Relaxed structures: EuZn2Ge2

The amount of Cu in EuZn2Ge2 was varied, by putting it in place of one Zn atom (4-fold site) in cells of 20 and 10 atoms. In each cell the atoms and the lattice relaxed.

EuZn2Ge2 (P4/nmm), spin-polarized, relaxed in PBE (VASP):
{"group": "P4/nmm", "origin": 2, "cell": {"a": 4.346, "c": 10.61}, "sites": [["Eu", "2c", 0.25, 0.25, 0.2506], ["Ge", "2a", 0.25, 0.75, 0], ["Ge", "2c", 0.25, 0.25, 0.6354], ["Zn", "2b", 0.25, 0.75, 0.5], ["Zn", "2c", 0.25, 0.25, 0.8666]]}

Cu substituting for Zn (4-fold site) in EuZn2Ge2 (P4/nmm), 12.5% Cu, spin-polarized, relaxed in PBE (VASP):
{"group": "I-42m", "cell": {"a": 6.117, "c": 21.135}, "sites": [["Cu", "2a", 0, 0, 0], ["Eu", "8i", 0.2495, 0.2495, 0.1242], ["Ge", "4d", 0, 0.5, 0.25], ["Ge", "4e", 0, 0, 0.2495], ["Ge", "8i", 0.245, 0.245, 0.9335], ["Zn", "2b", 0, 0, 0.5], ["Zn", "4c", 0, 0.5, 0], ["Zn", "8i", 0.2485, 0.2485, 0.3175]]}
